Relaxed structures: POF

One point defect at a time was put into POF: O vacancy; F vacancy. The perfect cell has 36 atoms. Its lattice was held, and the atoms relaxed.

POF (P21), relaxed in HSE06+D3 (VASP):
{"group": "P2_1", "cell": {"a": 4.741, "b": 4.405, "c": 4.996, "beta": 106.38}, "sites": [["F", "2a", 0.1128, 0.6224, 0.1976], ["O", "2a", 0.4007, 0.2975, 0.5479], ["P", "2a", 0.4417, 0.5029, 0.2869]]}

A neutral O vacancy in POF (P21), 36-atom cell, relaxed in HSE06+D3 (VASP):
35
Lattice="-8.8104 0.0954 -0.0247 4.3198 -7.0421 3.4583 0.0573 6.932 6.3314" pbc="T T T"
P -4.468 -0.076 0.184
P -0.038 -0.067 0.211
F -2.581 -3.355 1.792
F 1.535 -3.373 1.905
P -6.716 -1.968 2.578
P -2.211 -2.023 2.572
F -7.278 1.281 2.94
F -2.62 1.258 2.868
O -3.602 -1.754 3.318
O 0.814 -1.692 3.497
P -2.177 2.645 3.498
O -5.823 -2.781 3.689
O -1.399 -2.788 3.777
P -6.957 2.613 3.757
F 3.802 -5.747 4.329
F -0.657 -5.794 4.353
O -3.501 2.942 4.358
P -4.488 -2.447 4.512
P -0.094 -2.438 4.642
O -1.192 1.987 4.629
O -5.807 1.962 4.744
F -4.941 -1.07 5.162
F -0.593 -1.084 5.305
P 0.209 2.201 5.405
P -4.423 2.218 5.511
F 0.096 3.76 5.763
F -4.81 3.572 6.242
F -2.828 -1.086 7.295
F 1.655 -1.059 7.29
P -2.279 0.253 7.949
P 2.142 0.267 8.017
O -3.575 0.65 8.813
O 0.815 0.6 8.851
O -1.394 -0.519 9.099
O 3.013 -0.524 9.164

A neutral O vacancy in POF (P21), 36-atom cell, relaxed in rVV10 (our DFT code):
35
Lattice="-8.8031 0.0953 -0.0246 4.3173 -6.9194 3.529 0.0546 6.6171 6.0697" pbc="T T T"
P -4.433 -0.093 0.202
P -0.029 -0.077 0.269
F 1.406 -3.313 1.888
P -2.124 -1.989 2.499
P -6.704 -1.931 2.572
F -7.239 1.187 2.663
F -2.795 1.175 2.714
O -3.545 -1.725 3.256
P -2.187 2.532 3.371
O -5.773 -2.883 3.617
O 0.878 -1.604 3.605
P -6.884 2.495 3.574
O -1.33 -2.889 3.692
O -3.458 2.917 4.333
F -0.701 -5.691 4.47
F 3.699 -5.652 4.501
P -4.429 -2.508 4.468
O -1.191 1.7 4.452
O -5.75 1.71 4.567
P -0.079 -2.503 4.674
F -4.944 -1.121 5.144
P 0.227 1.986 5.243
F -0.707 -1.175 5.375
P -4.402 2.033 5.429
F 0.03 3.574 5.614
F -4.927 3.358 6.214
F 1.635 -1.173 7.021
F -2.965 -1.23 7.139
F -2.453 3.322 7.679
P -2.281 0.107 7.772
P 2.175 0.146 7.807
O 0.841 0.499 8.681
O -3.526 0.586 8.73
O -1.363 -0.779 8.886
O 3.048 -0.759 8.942

A neutral O vacancy in POF (P21), 36-atom cell, relaxed in r2SCAN+D3(BJ) (our DFT code):
35
Lattice="-8.6367 0.0935 -0.0242 4.2351 -6.8592 3.4114 0.0554 6.7016 6.144" pbc="T T T"
P -4.337 -0.114 0.198
P -0.015 -0.097 0.248
F -2.587 -3.152 1.624
F 1.373 -3.194 1.843
P -6.562 -1.87 2.535
P -2.114 -1.906 2.487
F -7.145 1.32 2.675
F -2.738 1.312 2.726
O -3.459 -1.619 3.324
P -2.117 2.602 3.413
O -5.639 -2.829 3.524
O -1.284 -2.829 3.589
O 0.885 -1.56 3.576
P -6.743 2.552 3.607
F -0.706 -5.711 4.358
F 3.593 -5.675 4.358
P -4.355 -2.468 4.431
O -1.133 1.743 4.431
O -3.354 2.961 4.388
O -5.59 1.73 4.492
P -0.073 -2.458 4.588
F -4.922 -1.166 5.143
F -0.713 -1.184 5.29
P 0.24 2.031 5.253
P -4.314 2.071 5.41
F 0.007 3.57 5.642
F -4.895 3.347 6.161
F 1.549 -0.982 7.022
F -2.9 -0.986 7.089
P -2.213 0.282 7.758
P 2.141 0.278 7.788
O 0.868 0.636 8.71
O -3.427 0.724 8.732
O -1.303 -0.629 8.808
O 3.032 -0.637 8.846

A neutral F vacancy in POF (P21), 36-atom cell, spin-polarized, relaxed in HSE06+D3 (VASP):
35
Lattice="-8.8104 0.0954 -0.0247 4.3198 -7.0421 3.4583 0.0573 6.932 6.3314" pbc="T T T"
P -4.427 -0.086 0.123
P -0.019 -0.114 0.136
F -2.813 -3.364 1.894
F 1.678 -3.271 1.952
P -2.249 -2.039 2.556
P -6.644 -1.854 2.656
F -2.71 1.367 2.824
F -7.178 1.5 2.818
O -3.526 -1.647 3.45
O 0.837 -1.624 3.52
P -2.188 2.678 3.549
P -6.614 2.776 3.568
O -1.342 -2.83 3.673
O -5.777 -2.641 3.806
F -0.717 -5.819 4.236
F 3.818 -5.783 4.229
O -3.493 3.021 4.417
O -7.897 3.121 4.471
P -0.074 -2.477 4.589
P -4.406 -2.412 4.603
O -5.716 1.915 4.637
O -1.296 1.867 4.667
F -0.653 -1.191 5.317
F -4.783 -1.084 5.387
P -4.408 2.218 5.522
P -0.009 2.184 5.569
F -4.911 3.53 6.252
F -0.537 3.48 6.314
F 1.636 -1.006 7.194
P -2.26 0.064 7.845
P 2.169 0.284 7.95
O -3.502 0.559 8.771
O 0.867 0.624 8.823
O -1.282 -0.631 8.98
O 3.048 -0.559 9.051

A neutral F vacancy in POF (P21), 36-atom cell, spin-polarized, relaxed in rVV10 (our DFT code):
35
Lattice="-8.8031 0.0953 -0.0246 4.3173 -6.9194 3.529 0.0546 6.6171 6.0697" pbc="T T T"
P -4.41 -0.135 0.121
P -0.013 -0.132 0.157
F -2.891 -3.311 1.812
F 1.624 -3.247 1.93
P -2.226 -1.999 2.497
P -6.613 -1.819 2.643
F -2.781 1.264 2.65
F -7.244 1.376 2.626
P -6.583 2.641 3.397
P -2.166 2.567 3.4
O -3.472 -1.564 3.471
O -1.297 -2.913 3.579
O 0.867 -1.542 3.557
O -5.734 -2.695 3.795
F 3.708 -5.687 4.343
O -3.449 2.953 4.338
F -0.761 -5.753 4.353
O -5.664 1.665 4.43
O -7.84 3.033 4.371
O -1.254 1.64 4.491
P -0.066 -2.523 4.578
P -4.346 -2.45 4.615
F -0.751 -1.254 5.333
P -4.39 2.023 5.401
P 0.022 1.989 5.449
F -4.76 -1.132 5.477
F -5.011 3.321 6.15
F -0.573 3.284 6.225
F 1.583 -1.162 6.928
P -2.263 -0.064 7.629
P 2.187 0.122 7.725
O -3.473 0.475 8.636
O -1.268 -0.886 8.731
O 0.891 0.49 8.651
O 3.077 -0.829 8.804

A neutral F vacancy in POF (P21), 36-atom cell, spin-polarized, relaxed in r2SCAN+D3(BJ) (our DFT code):
35
Lattice="-8.6367 0.0935 -0.0242 4.2351 -6.8592 3.4114 0.0554 6.7016 6.144" pbc="T T T"
P -4.315 -0.128 0.138
P 0.003 -0.164 0.157
F -2.84 -3.181 1.787
F 1.547 -3.154 1.861
P -2.173 -1.92 2.483
P -6.484 -1.789 2.571
F -2.766 1.385 2.678
F -7.107 1.472 2.672
P -2.13 2.634 3.425
P -6.456 2.701 3.434
O -1.255 -2.834 3.519
O -3.39 -1.506 3.462
O 0.885 -1.509 3.522
O -5.597 -2.685 3.648
F -0.759 -5.727 4.232
F 3.633 -5.723 4.252
O -5.547 1.747 4.44
O -3.373 3.014 4.381
O -7.69 3.075 4.407
P -0.046 -2.459 4.516
P -4.282 -2.401 4.533
O -1.226 1.703 4.462
F -0.715 -1.223 5.254
F -4.781 -1.135 5.353
P 0.01 2.044 5.437
P -4.302 2.1 5.41
F -0.607 3.292 6.2
F -4.924 3.357 6.15
F 1.522 -0.98 6.947
P -2.203 0.096 7.631
P 2.155 0.255 7.719
O -3.383 0.608 8.646
O -1.215 -0.724 8.691
O 3.047 -0.692 8.747
O 0.907 0.628 8.669
